Relaxed structures: La2HfN2S2

In La2HfN2S2, every La atom was replaced by Y, Ce or Pr. Each began in the structure of La2HfN2S2, and the atoms and the lattice relaxed within its symmetry.

Y2HfN2S2 (I4/mmm), held on the lattice of La2HfN2S2, relaxed in PBEsol (VASP):
{"group": "I4/mmm", "cell": {"a": 4.211, "c": 14.477}, "sites": [["Hf", "2a", 0, 0, 0], ["N", "4c", 0, 0.5, 0], ["S", "4e", 0, 0, 0.1795], ["Y", "4e", 0, 0, 0.3856]]}
